Relaxed structures: Hf

Shear strain was applied to pure Hf between [1-100] and [11-20]. The strain is the decrease of the right angle between them, in hundredths of a radian. Only the atoms relaxed in the strained cells.

Hf (P63/mmc), +2.25% shear strain between [1-100] and [11-20], relaxed in PBEsol (our DFT code):
{"group": "P2_1/m", "cell": {"a": 3.129, "b": 5.001, "c": 3.16, "beta": 119.03}, "sites": [["Hf", "2e", 0.3334, 0.75, 0.6717]]}

Hf (P63/mmc), +2.25% shear strain between [1-100] and [11-20], relaxed in r2SCAN (our DFT code):
{"group": "P2_1/m", "cell": {"a": 3.168, "b": 5.043, "c": 3.199, "beta": 119.03}, "sites": [["Hf", "2e", 0.3334, 0.75, 0.6716]]}

Hf (P63/mmc), +4.5% shear strain between [1-100] and [11-20], relaxed in PBEsol (our DFT code):
{"group": "P2_1/m", "cell": {"a": 3.098, "b": 5.001, "c": 3.16, "beta": 118.05}, "sites": [["Hf", "2e", 0.3333, 0.75, 0.6758]]}

Hf (P63/mmc), +4.5% shear strain between [1-100] and [11-20], relaxed in r2SCAN (our DFT code):
{"group": "P2_1/m", "cell": {"a": 3.137, "b": 5.043, "c": 3.2, "beta": 118.05}, "sites": [["Hf", "2e", 0.3334, 0.75, 0.6764]]}

Hf (P63/mmc), +6.75% shear strain between [1-100] and [11-20], relaxed in PBEsol (our DFT code):
{"group": "P2_1/m", "cell": {"a": 3.068, "b": 5.001, "c": 3.161, "beta": 117.07}, "sites": [["Hf", "2e", 0.3328, 0.75, 0.6795]]}

Hf (P63/mmc), +6.75% shear strain between [1-100] and [11-20], relaxed in PBE (VASP):
{"group": "P2_1/m", "cell": {"a": 3.109, "b": 5.055, "c": 3.204, "beta": 117.07}, "sites": [["Hf", "2e", 0.3329, 0.75, 0.6793]]}

Hf (P63/mmc), +6.75% shear strain between [1-100] and [11-20], relaxed in r2SCAN (our DFT code):
{"group": "P2_1/m", "cell": {"a": 3.106, "b": 5.043, "c": 3.201, "beta": 117.07}, "sites": [["Hf", "2e", 0.333, 0.75, 0.6804]]}
